Hexagonal CrMo3C2N2 from first principles

The starting structure is that of MoN (P6_3/mmc), with 1/2 of the N replaced by C and 1/4 of the Mo replaced by Cr in one ordered arrangement.

The geometry is from PBEsol (420 eV cutoff) under symmetry constraints. Values from the machine-learned potential SevenNet-l3i5 follow a separate relaxation.

Computing times, on virtual CPUs of a shared Intel Xeon (Granite Rapids) server
Method | k-points | One run
PBEsol | 16×16×4 | 60 s on 1 CPU
r2SCAN | 16×16×4 | 48 s on 1 CPU
SevenNet-l3i5 | n/a | under 1 s on 1 CPU
One run is the wall time to compute the 8-atom cell from scratch, at fixed geometry with those k-points, plus any analysis of its bands, orbitals and charges, which differs between methods.

The density of states is a broadened average over interpolated bands, and can be 20% or more from the value at the Fermi level itself. The properties listed below are for a state with no moment on Cr. The formation energy's elemental references include diamond-cubic C.

{"space_group": "P-6m2 (No. 187)", "abc_angstrom": [2.824, 2.824, 11.039], "angles": [90, 90, 120], "sites": [["C", "2i", 0.6667, 0.3333, 0.3722], ["N", "2h", 0.3333, 0.6667, 0.1108], ["Cr", "1a", 0, 0, 0], ["Mo", "1b", 0, 0, 0.5], ["Mo", "2g", 0, 0, 0.2434]]}

Formation energy (eV/atom): PBEsol gives −0.374, SevenNet-l3i5 gives −0.219
Volume per atom (Å³): PBEsol gives 9.53, SevenNet-l3i5 gives 9.89
Bulk modulus (GPa): PBEsol gives 372, SevenNet-l3i5 gives 357
Density of states at E_F (states/eV per atom): PBEsol gives 0.36
Shear modulus (GPa): PBEsol gives 251, SevenNet-l3i5 gives 98
Debye temperature from elasticity (K): PBEsol gives 844, SevenNet-l3i5 gives 541
Highest phonon at Γ (cm⁻¹): PBEsol gives 734, SevenNet-l3i5 gives 753

It has no band gap in PBEsol, and the states at the Fermi level are mainly Mo d and Cr d.

At 0 K, PBEsol finds no imaginary vibration at the zone centre.